Relaxed structures from a DFT study of Ta on Ca's site in CaF2 (Fm-3m)

They can include metastable forms and reference structures, such as a clean host or a free molecule. Learned potentials proposed many of the starting structures, and made any amorphous part.

A periodic cell (Ca19F40Ta, charge +3), relaxed in r2SCAN:
60
Lattice="-2.7192 5.4383 8.1575 8.1575 5.4383 2.7192 -8.1575 5.4383 -2.7192" pbc="T T T"
F -6.658 6.359 -1.678
F -4.246 4.069 -1.328
F -4.122 6.825 -1.302
Ta 0.001 0.035 0.003
Ca -2.779 2.791 0.009
Ca 0 5.441 0
Ca -2.757 8.084 0.04
Ca -5.357 5.45 0.11
F -1.579 10.036 0.911
F -0.819 1.414 1.195
F -6.806 6.823 1.234
F 0.72 9.526 1.249
F 1.408 3.997 1.354
F -4.048 4.082 1.435
F -1.358 4.101 1.43
F 1.399 6.792 1.354
F -1.348 6.887 1.43
F -4.073 9.458 1.362
F -4.047 6.766 1.455
Ca 2.819 5.422 2.692
Ca -5.437 8.143 2.72
Ca -2.845 10.853 2.735
Ca 0.012 2.86 2.824
Ca -2.708 5.44 2.828
Ca 0.054 7.991 2.847
F -1.368 9.496 3.88
F -1.402 12.219 3.914
F 1.379 9.491 3.99
F 1.419 4.107 4.073
F 1.476 6.75 4.097
F 4.211 6.807 4.052
F -6.803 9.457 4.077
F -4.135 9.547 4.084
F -4.195 12.188 4.06
F -4.067 6.823 4.207
F -1.314 6.78 4.247
F -1.349 4.058 4.278
F -9.293 10.047 4.53
Ca -2.728 8.301 5.333
Ca -0.008 10.879 5.33
Ca -2.772 13.428 5.31
Ca 0.131 5.413 5.421
Ca 2.72 8.164 5.438
Ca -5.537 10.86 5.466
F -1.358 9.541 6.728
F 1.331 9.521 6.724
F 1.33 12.205 6.704
F -1.37 12.328 6.729
F 1.228 6.807 6.825
F -4.126 9.435 6.803
F -4.117 12.232 6.805
F 4.061 9.492 6.888
F -3.431 14.969 6.909
F -1.906 6.861 6.971
F -4.22 6.356 7.124
Ca 2.64 10.891 8.049
Ca 0.061 8.229 8.149
Ca 0.039 13.524 8.12
F 1.529 9.507 9.486
F 1.404 12.264 9.46

A periodic cell (Ca19F40Ta, charge +1, atomic moments summing to 1.6 μB), relaxed in r2SCAN:
60
Lattice="-2.7192 5.4383 8.1575 8.1575 5.4383 2.7192 -8.1575 5.4383 -2.7192" pbc="T T T"
F -6.878 6.722 -1.442
F -4.118 4.073 -1.347
F -4.116 6.805 -1.347
Ta 0.001 0.002 0.001
Ca -2.726 2.734 0.007
Ca -5.431 5.44 0.013
Ca 0.001 5.438 0
Ca -2.726 8.144 0.008
F -6.795 6.805 1.323
F -1.276 9.595 1.279
F 1.279 9.594 1.277
F -4.073 4.085 1.378
F -1.356 4.064 1.379
F 1.379 4.064 1.357
F -4.072 6.793 1.378
F -1.356 6.815 1.378
F 1.378 6.815 1.357
F -4.042 9.511 1.362
Ca 0.008 2.735 2.727
Ca -2.716 5.439 2.747
Ca 2.747 5.439 2.718
Ca 0.007 8.145 2.728
Ca -5.439 8.158 2.72
Ca -2.731 10.878 2.726
F 6.882 6.723 3.997
F -1.371 9.512 4.04
F 1.362 9.512 4.043
F -1.37 12.243 4.04
F -1.348 4.073 4.119
F 1.378 4.086 4.074
F -4.079 6.804 4.115
F -1.347 6.805 4.119
F 1.377 6.794 4.074
F 4.116 6.805 4.081
F -6.834 9.512 4.078
F -4.095 9.524 4.084
F -4.096 12.231 4.085
F -9.599 9.595 4.162
Ca 0.014 5.439 5.432
Ca -2.725 8.172 5.432
Ca 2.72 8.158 5.438
Ca -5.464 10.876 5.441
Ca 0 10.879 5.412
Ca -2.724 13.581 5.432
F 1.324 6.805 6.798
F -4.096 9.501 6.801
F -1.361 9.502 6.78
F 1.355 9.523 6.781
F 4.078 9.511 6.836
F 1.356 12.231 6.781
F -4.096 12.253 6.802
F -1.362 12.253 6.781
F -3.996 6.722 6.882
F -1.441 6.722 6.879
Ca 2.713 10.878 8.146
Ca 0.008 8.172 8.152
Ca 0.01 13.582 8.151
F 1.4 9.511 9.506
F 1.4 12.243 9.506
F 4.162 9.594 9.601

A periodic cell (Ca19F40Ta, charge -1, atomic moments summing to 1.4 μB), relaxed in r2SCAN:
60
Lattice="-2.7192 5.4383 8.1575 8.1575 5.4383 2.7192 -8.1575 5.4383 -2.7192" pbc="T T T"
F -4.108 4.026 -1.335
F -6.358 7.101 -0.934
Ca -2.707 2.688 0.034
Ca -5.45 5.395 0.026
Ca -0.033 5.391 0.003
Ca -2.767 8.095 -0.037
F -0.108 2.24 0.307
F -1.387 6.797 1.349
F -1.324 9.463 1.267
F 1.266 9.624 1.34
F -4.114 4.05 1.404
F -1.45 4.11 1.392
F 1.358 4.223 1.358
F -4.092 6.77 1.369
F 4.05 6.777 1.37
F 1.336 6.852 1.362
F -4.073 9.479 1.359
F -6.836 6.739 1.505
Ca 0.027 2.681 2.646
Ca -2.748 5.421 2.738
Ca 2.728 5.426 2.719
Ca -5.468 8.121 2.723
Ca 0.006 8.152 2.711
Ca -2.731 10.883 2.688
Ta 7.545 5.687 2.907
F -1.374 4.066 4.025
F -1.382 6.794 4.034
F -9.417 9.373 3.953
F -1.382 9.501 4.029
F -1.394 12.241 4.049
F 1.363 4.043 4.072
F -4.12 6.759 4.081
F 1.33 6.762 4.072
F 4.015 6.809 4.12
F -6.764 9.494 4.083
F -4.07 9.474 4.062
F 1.339 9.466 4.096
F -4.091 12.211 4.086
Ca -0.027 5.382 5.434
Ca -2.711 8.128 5.445
Ca -5.436 10.838 5.421
Ca -0.044 10.856 5.431
Ca -2.693 13.586 5.443
Ca 2.677 8.124 5.466
F -4.152 6.726 6.688
F -1.353 6.723 6.692
F 1.342 6.765 6.794
F -4.121 9.496 6.768
F -1.39 9.498 6.754
F 1.3 9.481 6.798
F 4.034 9.487 6.847
F -6.675 12.146 6.764
F -4.05 12.232 6.788
F -1.382 12.166 6.807
F 1.317 12.217 6.853
Ca 2.629 10.82 8.146
Ca -0.125 8.09 8.158
Ca -0.061 13.629 8.162
F 1.342 9.452 9.497
F 4.131 9.526 9.587

A periodic cell (Ca19F40Ta, charge -1, atomic moments summing to 2.6 μB), relaxed in r2SCAN:
60
Lattice="-2.7192 5.4383 8.1575 8.1575 5.4383 2.7192 -8.1575 5.4383 -2.7192" pbc="T T T"
F -6.494 6.971 -1.101
Ca -2.715 2.781 -0.025
Ca -5.468 5.39 0.004
Ca -0.021 5.402 0.012
Ca -2.774 8.076 -0.015
F -0.468 2.192 0.466
F -4.112 6.767 1.344
F -4.11 4.058 1.384
F -1.458 4.167 1.412
F 1.371 4.156 1.359
F -6.838 6.768 1.448
F -1.381 6.778 1.353
F 1.354 6.763 1.351
F 4.062 6.813 1.36
F -1.356 9.34 1.376
F -4.098 9.474 1.374
F 1.433 9.416 1.455
Ca 0.055 2.716 2.665
Ca -2.747 5.443 2.74
Ca 2.757 5.428 2.716
Ca -5.474 8.129 2.715
Ca 0.049 8.119 2.722
Ca -2.763 10.814 2.758
Ta 7.234 5.626 2.898
F -1.367 4.07 4.05
F -4.121 6.777 4.016
F -1.356 6.783 4.041
F -9.462 9.438 4.006
F -1.392 12.25 4.001
F 1.364 4.07 4.071
F 1.393 6.763 4.082
F 4.125 6.823 4.12
F -6.772 9.501 4.076
F -4.081 9.465 4.081
F -1.361 9.497 4.067
F 1.343 9.478 4.137
F -4.07 12.215 4.092
Ca -2.676 8.135 5.442
Ca -5.428 10.856 5.422
Ca -0.033 10.866 5.427
Ca -0.027 5.41 5.461
Ca 2.714 8.133 5.46
Ca -2.686 13.599 5.451
F -4.091 6.748 6.54
F -1.278 6.84 6.697
F 1.391 6.775 6.789
F -6.774 9.511 6.787
F -4.081 9.524 6.76
F -1.371 9.532 6.786
F 1.325 9.489 6.792
F 4.053 9.495 6.846
F -6.71 12.18 6.76
F -4.055 12.233 6.791
F -1.378 12.197 6.784
F 1.317 12.222 6.823
Ca 2.635 10.845 8.119
Ca -0.064 8.102 8.151
Ca -0.052 13.625 8.156
F 1.348 9.472 9.496
F 4.085 9.487 9.584

A periodic cell (Ca19F40Ta, charge -3, atomic moments summing to 1.3 μB), relaxed in r2SCAN:
60
Lattice="-2.7192 5.4383 8.1575 8.1575 5.4383 2.7192 -8.1575 5.4383 -2.7192" pbc="T T T"
F -4.063 6.755 -1.3
F -6.679 6.963 -1.292
Ca -2.673 2.734 -0.005
Ca -5.445 5.481 -0.029
Ca -2.582 8.309 -0.01
Ta -0.285 10.587 -0.001
F 1.363 9.642 1.245
F -4.05 4.108 1.287
F -1.242 6.687 1.262
F -4.144 6.758 1.34
F 1.419 6.911 1.349
F -4.218 9.654 1.321
F -1.354 4.058 1.396
F 1.344 4.174 1.415
F 3.941 4.213 1.425
F -6.76 6.871 1.396
F -2.555 8.331 2.575
Ca -0.163 8.296 2.59
Ca -2.601 10.725 2.615
Ca 0.029 2.748 2.735
Ca -2.669 5.613 2.683
Ca 2.698 5.562 2.744
Ca -5.272 8.203 2.749
F 6.918 6.78 3.983
F 1.393 9.568 4.011
F -3.964 12.201 3.961
F -1.312 12.269 4.03
F -1.329 4.102 4.131
F 1.348 4.127 4.106
F -1.253 6.769 4.103
F 1.399 6.878 4.102
F 4.14 6.872 4.057
F -6.768 9.562 4.073
F -4.072 6.799 4.211
F -4.097 9.595 4.203
F -1.246 9.62 4.239
F -9.525 9.651 4.172
Ca -2.632 8.175 5.401
Ca 0.066 10.989 5.444
Ca 0.019 5.477 5.46
Ca 2.788 8.21 5.486
Ca -5.378 11.036 5.45
Ca -2.867 13.706 5.498
F 4.205 9.645 6.618
F 1.368 9.614 6.704
F 1.405 6.795 6.757
F -1.216 6.952 6.755
F -6.753 9.544 6.768
F -4.005 9.463 6.833
F -3.915 12.088 6.815
F -1.283 12.336 6.772
F 1.427 12.309 6.809
F -3.94 6.759 6.904
F -1.267 9.601 6.854
Ca 0.062 13.646 8.133
Ca 0.148 8.19 8.182
Ca -2.619 10.868 8.158
F 2.926 8.35 8.312
Ca 2.847 10.704 8.284
F 1.428 12.299 9.497

A periodic cell (Ca19F40Ta, charge -3, atomic moments summing to 2.4 μB), relaxed in r2SCAN:
60
Lattice="-2.7192 5.4383 8.1575 8.1575 5.4383 2.7192 -8.1575 5.4383 -2.7192" pbc="T T T"
F -4.067 6.756 -1.327
F -6.782 6.954 -1.277
Ta -0.268 10.665 -0.061
Ca -2.704 2.755 0.032
Ca -5.464 5.489 -0.044
Ca -2.667 8.271 -0.007
F 1.421 9.7 1.123
F -1.241 6.725 1.213
F -4.072 4.167 1.312
F -1.366 4.159 1.318
F -4.14 6.823 1.301
F -4.234 9.692 1.328
F 1.317 4.165 1.442
F 3.888 4.188 1.416
F -6.757 6.855 1.398
F 1.413 6.974 1.44
F -2.445 8.453 2.416
Ca -0.14 8.288 2.599
Ca -2.649 10.797 2.65
Ca -2.676 5.634 2.654
Ca 2.672 5.564 2.736
Ca -0.02 2.789 2.807
Ca -5.291 8.231 2.754
F -9.004 9.03 3.596
F -1.382 4.236 3.942
F -4.011 12.247 3.935
F 4.012 6.914 4.025
F 1.387 9.549 3.977
F 1.359 4.116 4.13
F -1.264 6.844 4.129
F 1.341 6.873 4.121
F -6.604 9.615 4.129
F -4.037 6.829 4.183
F -4.01 9.605 4.176
F -1.238 9.653 4.224
F -1.324 12.325 4.242
F 6.648 7.064 4.333
Ca 0.025 5.445 5.449
Ca -2.644 8.169 5.413
Ca 2.755 8.231 5.465
Ca -5.336 11.014 5.45
Ca 0.085 10.97 5.469
Ca -2.803 13.701 5.45
F 4.159 9.674 6.627
F 1.346 9.578 6.748
F -3.809 12.062 6.736
F 1.372 6.837 6.789
F -6.769 9.546 6.805
F -4.056 9.456 6.795
F 1.519 12.283 6.806
F -1.331 6.678 6.874
F -3.978 6.83 6.927
F -1.321 9.383 6.862
F -1.142 12.018 7.009
Ca 0.091 13.612 8.122
Ca 0.077 8.15 8.206
Ca -2.642 10.819 8.151
Ca 2.803 10.747 8.265
F 3.047 8.461 8.493
F 1.438 12.275 9.489

A periodic cell (Ca19F40Ta, charge -2, atomic moments summing to 2 μB), relaxed in r2SCAN:
60
Lattice="-2.7192 5.4383 8.1575 8.1575 5.4383 2.7192 -8.1575 5.4383 -2.7192" pbc="T T T"
F -6.277 7.171 -0.875
Ca -2.741 2.694 0.024
Ca -5.455 5.376 0.027
Ca -0.041 5.397 0.007
Ca -2.776 8.104 -0.033
F -0.028 2.227 0.252
F -4.096 6.763 1.347
F -1.405 6.765 1.328
F -1.314 9.373 1.318
F -4.126 4.047 1.407
F -1.456 4.103 1.373
F 1.337 4.211 1.357
F 1.319 6.787 1.363
F 4.013 6.781 1.364
F -4.1 9.46 1.37
F -6.834 6.719 1.513
F 1.476 9.408 1.479
Ca -0.019 2.614 2.604
Ca -2.754 5.414 2.721
Ca 2.717 5.411 2.726
Ca -5.468 8.112 2.713
Ca 0.021 8.142 2.711
Ca -2.728 10.907 2.68
Ta 7.32 5.738 2.973
F -1.39 4.06 4.027
F -4.127 6.751 4.023
F -1.402 6.778 3.978
F -9.415 9.41 3.974
F -1.378 9.499 4.05
F 1.351 4.019 4.063
F 1.308 6.755 4.077
F 3.93 6.81 4.131
F -6.761 9.484 4.07
F -4.075 9.468 4.063
F -4.074 12.231 4.096
F -1.403 12.245 4.139
F 1.327 9.461 4.152
Ca -0.014 5.372 5.411
Ca -2.693 8.135 5.436
Ca -5.413 10.84 5.416
Ca -0.049 10.861 5.443
Ca 2.667 8.128 5.484
Ca -2.701 13.618 5.475
F -1.172 6.879 6.542
F -4.155 6.809 6.576
F 1.399 6.742 6.799
F -6.772 9.488 6.786
F -4.098 9.526 6.767
F 1.296 9.483 6.819
F -1.397 9.553 6.765
F -6.651 12.144 6.753
F -1.377 12.198 6.83
F -4.038 12.252 6.789
F 4.029 9.494 6.851
F 1.319 12.214 6.851
Ca -0.143 8.102 8.145
Ca 2.625 10.836 8.157
Ca -0.05 13.615 8.168
F 1.309 9.452 9.495
F 4.052 9.549 9.584

A periodic cell (Ca19F40Ta, atomic moments summing to 0.8 μB), relaxed in r2SCAN:
60
Lattice="-2.7192 5.4383 8.1575 8.1575 5.4383 2.7192 -8.1575 5.4383 -2.7192" pbc="T T T"
F -4.185 4.043 -1.321
F -6.747 6.611 -1.337
F -4.094 6.791 -1.336
Ca -2.667 2.691 0.016
Ca -0.032 5.367 0.018
Ca -2.717 8.148 0.025
Ca -5.4 5.42 0.058
F -0.243 2.357 0.235
F 1.055 9.607 1.101
F -6.804 6.792 1.343
F -4.096 4.067 1.431
F -1.456 4.148 1.412
F 1.426 4.101 1.385
F -4.079 6.798 1.381
F -1.377 6.809 1.388
F 1.348 6.825 1.376
F -4.086 9.512 1.352
F -1.369 9.559 1.368
Ca -0.012 2.708 2.643
Ca 2.741 5.447 2.727
Ca -0.034 8.137 2.722
Ca -5.458 8.167 2.718
Ca -2.722 10.867 2.718
Ca -2.751 5.447 2.777
Ta 7.953 5.674 2.91
F -9.33 9.298 3.884
F -1.385 4.066 4.014
F 1.354 9.49 4.002
F -1.381 12.248 4.042
F 1.354 4.064 4.063
F -4.129 6.796 4.096
F -1.375 6.801 4.136
F 1.358 6.783 4.08
F 4.098 6.816 4.096
F -6.74 9.515 4.105
F -4.065 9.496 4.085
F -1.383 9.487 4.082
F -4.11 12.222 4.088
Ca -0.01 5.379 5.429
Ca -5.47 10.881 5.44
Ca -0.037 10.864 5.398
Ca -2.754 8.125 5.498
Ca 2.7 8.134 5.453
Ca -2.694 13.569 5.457
F -4.126 6.604 6.745
F 1.298 6.797 6.799
F -4.165 9.529 6.763
F -1.366 9.456 6.772
F 1.31 9.497 6.754
F -1.404 12.111 6.811
F 1.314 12.226 6.769
F -4.106 12.266 6.811
F -1.452 6.59 6.874
F 4.037 9.491 6.916
Ca 2.63 10.864 8.108
Ca -0.039 13.577 8.131
Ca -0.072 8.111 8.153
F 1.424 9.474 9.487
F 1.356 12.228 9.506
F 4.333 9.601 9.817

A periodic cell (Ca19F40Ta, charge +2, atomic moments summing to 0.8 μB), relaxed in r2SCAN:
60
Lattice="-2.7192 5.4383 8.1575 8.1575 5.4383 2.7192 -8.1575 5.4383 -2.7192" pbc="T T T"
Ta -8.154 5.446 -2.709
F -6.703 6.404 -1.553
F -4.198 4.076 -1.321
F -4.096 6.833 -1.315
Ca -2.737 2.748 0.023
Ca 0.003 5.439 0.004
Ca -2.705 8.128 0.014
Ca -5.362 5.452 0.086
F -0.973 1.502 1.119
F 0.949 9.393 1.143
F -1.48 9.937 1.116
F -6.791 6.825 1.277
F 1.406 3.98 1.354
F -4.045 4.074 1.43
F -1.351 4.147 1.424
F 1.393 6.732 1.365
F -4.042 6.777 1.428
F -1.352 6.897 1.417
F -4.071 9.468 1.366
Ca 2.799 5.415 2.693
Ca -5.436 8.147 2.723
Ca 0.011 2.794 2.765
Ca -2.7 5.45 2.809
Ca 0.039 8.062 2.788
Ca -2.807 10.86 2.753
F -1.369 9.491 3.961
F 1.38 9.511 4.001
F -1.396 12.225 3.957
F 1.402 4.098 4.063
F 1.452 6.781 4.079
F 4.182 6.792 4.071
F -6.798 9.469 4.076
F -4.111 9.54 4.097
F -4.164 12.216 4.083
F -1.342 4.049 4.206
F -4.076 6.825 4.172
F -1.317 6.785 4.213
F -9.376 9.963 4.342
Ca 0.103 5.42 5.404
Ca -2.719 8.24 5.395
Ca 2.724 8.163 5.442
Ca -0.01 10.895 5.355
Ca -2.756 13.499 5.373
Ca -5.514 10.851 5.469
F 1.33 9.511 6.732
F -1.358 9.59 6.74
F 1.33 12.216 6.739
F -1.363 12.341 6.748
F 1.26 6.794 6.81
F -4.118 9.413 6.808
F -4.106 12.166 6.797
F 4.065 9.513 6.887
F -4.179 6.384 7.015
F -3.64 14.817 7.037
F -1.761 6.955 7.06
Ca 0.026 8.186 8.146
Ca 2.645 10.889 8.077
Ca -0.007 13.572 8.149
F 1.489 9.514 9.489
F 1.381 12.275 9.479

A periodic cell (Ca19F40Ta, charge -5, atomic moments summing to 2.2 μB), relaxed in r2SCAN:
60
Lattice="-2.7192 5.4383 8.1575 8.1575 5.4383 2.7192 -8.1575 5.4383 -2.7192" pbc="T T T"
F -6.933 6.842 -1.424
F -4.148 6.851 -1.322
Ca -5.526 5.388 -0.137
Ca -2.751 2.781 -0.037
Ca -2.639 8.272 0.023
F -1.323 6.702 1.229
F -1.387 4.144 1.319
F -4.029 4.195 1.276
F 1.241 6.626 1.333
F -6.767 6.916 1.255
F -4.192 6.854 1.298
F -4.254 9.699 1.348
F 1.308 4.006 1.36
F 3.915 4.222 1.479
F 2.218 8.649 2.206
F -2.427 8.455 2.447
Ca -0.044 8.23 2.587
Ca -2.588 10.789 2.589
Ca -2.755 5.669 2.654
Ca 2.66 5.652 2.741
Ca -5.466 8.273 2.703
Ca -0.088 2.785 2.805
F -8.315 8.362 2.897
F -1.523 4.183 3.922
F -4.039 12.32 3.946
F 1.313 4.265 3.985
F -1.294 6.787 4.12
F -4.083 6.931 4.125
F 4.029 6.922 4.052
F -6.603 9.711 4.08
F -4.017 9.68 4.135
F -1.434 12.203 4.069
F 1.307 6.934 4.154
F 6.646 7.058 4.197
F -1.164 9.629 4.212
F 1.429 9.784 4.284
Ta -10.738 10.713 5.216
Ca -2.643 8.234 5.331
Ca -5.383 11.115 5.392
Ca -0.137 5.3 5.538
Ca 2.707 8.288 5.45
Ca 0.054 11.132 5.489
Ca -2.69 13.705 5.547
F 4.043 9.762 6.589
F -6.602 9.673 6.686
F -1.379 6.908 6.812
F 1.325 6.91 6.787
F -4.012 9.474 6.752
F -1.32 9.517 6.805
F -3.967 12.087 6.828
F -4.004 6.885 6.858
F 1.293 9.646 6.88
F -1.381 12.139 6.919
F 1.519 12.269 6.867
Ca -2.708 10.775 8.141
Ca -0.064 13.737 8.084
Ca 0.039 8.212 8.199
Ca 2.836 10.793 8.297
F 3.098 8.527 8.524
F 1.407 12.294 9.473

A periodic cell (Ca19F40Ta, charge -4, atomic moments summing to 0.7 μB), relaxed in r2SCAN:
60
Lattice="-2.7192 5.4383 8.1575 8.1575 5.4383 2.7192 -8.1575 5.4383 -2.7192" pbc="T T T"
F -4.066 6.735 -1.314
F -6.66 6.983 -1.275
Ca -2.657 2.683 -0.012
Ca -5.434 5.476 -0.027
Ca -2.504 8.396 -0.008
Ta -0.353 10.546 -0.005
F -4.045 4.095 1.285
F -1.252 6.653 1.277
F 1.41 9.637 1.276
F -1.366 4.053 1.39
F 1.314 4.181 1.426
F 3.882 4.199 1.406
F -4.166 6.738 1.363
F -6.762 6.87 1.397
F 1.421 6.894 1.355
F -4.277 9.648 1.355
Ca -0.162 8.3 2.543
F -2.559 8.336 2.56
Ca -2.593 10.729 2.557
Ca 0.02 2.749 2.741
Ca -2.679 5.6 2.678
Ca 2.71 5.564 2.746
Ca -5.275 8.193 2.765
F 6.934 6.833 4.023
F 1.406 9.572 4.03
F -3.967 12.205 3.96
F -1.3 12.266 4.041
F -1.343 4.108 4.117
F 1.322 4.123 4.107
F -1.259 6.765 4.09
F 1.403 6.872 4.109
F 4.114 6.888 4.068
F -6.756 9.57 4.075
F -9.474 9.651 4.134
F -4.074 6.793 4.203
F -4.095 9.585 4.208
F -1.235 9.614 4.23
Ca 0.02 5.481 5.448
Ca -2.631 8.183 5.385
Ca -5.364 11.025 5.449
Ca 0.065 10.983 5.443
Ca 2.792 8.215 5.498
Ca -2.863 13.709 5.541
F 4.198 9.643 6.628
F -1.185 6.98 6.721
F 1.364 9.612 6.708
F 1.414 6.789 6.757
F -6.731 9.534 6.762
F -3.999 9.464 6.839
F -3.913 12.061 6.793
F -1.277 12.317 6.775
F 1.41 12.326 6.797
F -3.905 6.818 6.861
F -1.268 9.604 6.859
Ca 0.035 13.659 8.131
Ca 0.154 8.179 8.177
Ca -2.627 10.877 8.156
F 2.914 8.35 8.322
Ca 2.857 10.709 8.36
F 1.4 12.31 9.482

A periodic cell (Ca19F40Ta, charge -4, atomic moments summing to 1.9 μB), relaxed in r2SCAN:
60
Lattice="-2.7192 5.4383 8.1575 8.1575 5.4383 2.7192 -8.1575 5.4383 -2.7192" pbc="T T T"
F -4.071 6.821 -1.322
F -6.767 6.925 -1.294
Ca -2.693 2.733 -0.007
Ca 0.037 5.377 0.022
Ca -5.438 5.495 -0.036
Ca -2.603 8.297 0.015
F -4.044 4.144 1.257
F -1.374 4.114 1.326
F -1.247 6.703 1.277
F -4.148 6.841 1.318
F -4.261 9.655 1.327
F 1.32 4.131 1.422
F 3.91 4.22 1.422
F -6.733 6.879 1.365
F 1.393 6.906 1.365
F 1.386 9.617 1.359
F -2.459 8.422 2.49
Ca -0.122 8.273 2.631
Ca -2.627 10.774 2.587
Ca 2.678 5.594 2.734
Ca -2.72 5.656 2.682
Ca -0.039 2.769 2.837
Ca -5.411 8.266 2.762
F -8.384 8.388 2.932
F -1.514 4.166 3.91
F -1.404 12.182 4.035
F -4.029 12.288 3.975
F 1.33 4.25 4.052
F -1.265 6.777 4.143
F 4.078 6.892 4.062
F 6.812 6.946 4.126
F 1.367 6.965 4.065
F 1.421 9.639 4.08
F -4.077 6.908 4.178
F -1.183 9.617 4.24
F -6.646 9.666 4.16
F -4.039 9.655 4.158
Ca -2.626 8.202 5.371
Ca -5.369 11.049 5.444
Ca -0.153 5.299 5.544
Ca 2.723 8.242 5.477
Ca 0.06 11.065 5.479
Ca -2.685 13.664 5.516
F 4.032 9.757 6.548
F 1.349 6.844 6.778
F -4.056 9.445 6.779
F -6.775 9.576 6.767
F 1.299 9.588 6.781
F -3.944 12.06 6.844
F -3.925 6.778 6.907
F -1.318 6.901 6.851
F -1.34 9.503 6.855
F -1.357 12.088 6.919
F 1.501 12.238 6.878
Ca -0.059 13.701 7.995
Ta -2.803 16.089 8.034
Ca 0.063 8.199 8.196
Ca 2.841 10.766 8.273
F 3.15 8.541 8.544
F 1.409 12.321 9.5

A periodic cell (Ca19F40Ta, charge +3), relaxed in HSE06:
60
Lattice="-2.7192 5.4383 8.1575 8.1575 5.4383 2.7192 -8.1575 5.4383 -2.7192" pbc="T T T"
F -6.668 6.338 -1.667
F -4.255 4.067 -1.318
F -4.121 6.828 -1.292
Ta 0 0.033 0.004
Ca -2.781 2.794 0.012
Ca 0 5.445 0
Ca -2.764 8.079 0.042
Ca -5.357 5.452 0.117
F -1.577 10.055 0.916
F -0.809 1.426 1.179
F -6.805 6.826 1.23
F 0.702 9.516 1.232
F 1.421 3.986 1.353
F -4.05 4.083 1.436
F -1.356 4.113 1.439
F 1.405 6.788 1.352
F -1.351 6.904 1.436
F -4.075 9.457 1.365
F -4.052 6.763 1.458
Ca 2.826 5.423 2.69
Ca -5.437 8.146 2.72
Ca -2.85 10.848 2.742
Ca 0.009 2.856 2.82
Ca -2.707 5.441 2.834
Ca 0.056 7.992 2.845
F -1.379 9.485 3.882
F -1.418 12.219 3.914
F 1.381 9.492 3.985
F 1.412 4.106 4.069
F 1.479 6.754 4.095
F 4.225 6.806 4.056
F -6.799 9.458 4.074
F -4.129 9.545 4.087
F -4.197 12.192 4.062
F -4.068 6.826 4.211
F -1.299 6.78 4.247
F -1.338 4.047 4.276
F -9.295 10.065 4.525
Ca -2.726 8.298 5.337
Ca -0.011 10.88 5.324
Ca -2.773 13.428 5.312
Ca 0.135 5.41 5.414
Ca 2.72 8.168 5.438
Ca -5.542 10.861 5.468
F 1.333 9.521 6.723
F -1.361 9.553 6.719
F 1.334 12.201 6.7
F -1.366 12.345 6.725
F 1.216 6.807 6.821
F -4.138 9.423 6.805
F -4.123 12.227 6.806
F 4.059 9.492 6.893
F -3.413 14.956 6.924
F -1.916 6.871 6.987
F -4.211 6.333 7.112
Ca 2.639 10.891 8.041
Ca 0.064 8.232 8.147
Ca 0.046 13.52 8.118
F 1.539 9.505 9.476
F 1.403 12.267 9.45

A periodic cell (Ca19F40Ta, charge +2, net moment 1 μB), relaxed in HSE06:
60
Lattice="-2.7192 5.4383 8.1575 8.1575 5.4383 2.7192 -8.1575 5.4383 -2.7192" pbc="T T T"
Ta -8.154 5.444 -2.709
F -6.713 6.398 -1.548
F -4.205 4.081 -1.319
F -4.098 6.835 -1.312
Ca -2.743 2.748 0.023
Ca 0.003 5.439 0.004
Ca -2.714 8.127 0.018
Ca -5.359 5.455 0.092
F -0.968 1.492 1.126
F 0.947 9.399 1.146
F -1.47 9.941 1.127
F -6.794 6.827 1.272
F 1.413 3.969 1.354
F -4.047 4.072 1.431
F -1.35 4.147 1.428
F 1.396 6.733 1.36
F -4.046 6.774 1.432
F -1.349 6.91 1.424
F -4.069 9.472 1.367
Ca 2.803 5.419 2.696
Ca -5.433 8.151 2.721
Ca 0.009 2.796 2.77
Ca -2.704 5.449 2.811
Ca 0.048 8.062 2.79
Ca -2.815 10.854 2.757
F -1.37 9.484 3.958
F 1.383 9.511 3.993
F -1.404 12.222 3.955
F 1.397 4.099 4.061
F 1.449 6.782 4.081
F 4.195 6.794 4.077
F -6.796 9.471 4.076
F -4.107 9.539 4.1
F -4.164 12.221 4.081
F -1.341 4.044 4.208
F -4.074 6.828 4.177
F -1.306 6.785 4.213
F -9.388 9.963 4.332
Ca 0.106 5.412 5.403
Ca -2.718 8.239 5.393
Ca 2.721 8.165 5.442
Ca -0.007 10.89 5.355
Ca -2.761 13.497 5.371
Ca -5.515 10.858 5.466
F 1.334 9.511 6.735
F -1.362 9.59 6.736
F 1.334 12.214 6.733
F -1.363 12.353 6.742
F 1.244 6.794 6.805
F -4.125 9.403 6.809
F -4.109 12.167 6.803
F 4.061 9.512 6.894
F -4.17 6.377 7.008
F -3.638 14.827 7.031
F -1.766 6.944 7.055
Ca 0.029 8.187 8.142
Ca 2.644 10.896 8.07
Ca 0.003 13.569 8.146
F 1.497 9.519 9.482
F 1.383 12.274 9.474
